Computed properties of Ti3AsN (P63/mmc)

Ti3AsN was built from Ti3AuN (P63/mmc) by replacing Au by As.

Method
Our DFT code relaxed the cell in r2SCAN, with our DFT code's soft PAW datasets, plane waves to 500 eV, Gaussian smearing of 0.1 eV. That geometry also served for the hybrid HSE06 (our DFT code). A copy was also relaxed with PBEsol (our DFT code) and the machine-learned potential PET-OMat-S.

Computing times, on virtual CPUs of a shared AMD EPYC server
Method | k-points | One run
r2SCAN (our DFT code) | 6×6×6 | 39 s on 1 CPU
PBEsol (our DFT code) | 6×6×6 | 16 s on 1 CPU
SCAN+rVV10 (VASP) | 6×6×6 | not given
MS2 (VASP) | 6×6×6 | not given
HSE06 (our DFT code) | 6×6×6 | 57 s on 4 CPUs
PET-OMat-S | n/a | under 1 s on 1 CPU
PBEsol+DMFT (w2dynamics) | 8×8×8 | not given
One run is the wall time to compute the 10-atom cell from scratch, at fixed geometry with those k-points, plus any analysis of its bands, orbitals and charges, which differs between methods. DMFT's k-points and times are for primitive cells, which can have fewer atoms, and one run covers its bands and all the iterations of its loop.

A machine-learned potential finds that this structure, once disturbed, distorts and gains at least 62 meV per atom. HSE06 tends to make a metal's bands too wide and its moments too large, so a GGA is often nearer to measurement. The density of states is a broadened average over interpolated bands, and can be 20% or more from the value at the Fermi level itself.

Structure
Hexagonal, P63/mmc (No. 194), with a = 5.615 Å, c = 5.032 Å
N 2a (0, 0, 0)
Ti 6h (0.3325, 0.1663, 1/4)
As 2c (1/3, 2/3, 1/4)

Properties
Method | Formation energy (eV/atom) | Volume per atom (Å³) | Density of states at E_F (states/eV per atom) | Highest phonon at Γ (cm⁻¹)
r2SCAN | −1.021 | 13.74 | 1.06 | n/a
HSE06 | n/a | n/a | 0.77 | n/a
PBEsol | −1.032 | 13.35 | 1.08 | 817
PET-OMat-S | −0.956 | 13.89 | n/a | 774

It has no band gap in r2SCAN, and the states at the Fermi level are mainly Ti d. It has none in HSE06 either. Dynamical mean-field theory (PBEsol+DMFT in w2dynamics; U = 4.6 eV and J = 0.57 eV on Ti d; a static U of 2 eV on As p and 6 eV on N p) describes the paramagnet at 600 K. Such results depend on U and J, and some true Mott insulators stay metals. The paramagnet is a Fermi liquid. It has a mass enhancement of 1.3 and no large unscreened d moment.

Stability
At 0 K, PBEsol finds it unstable against strain.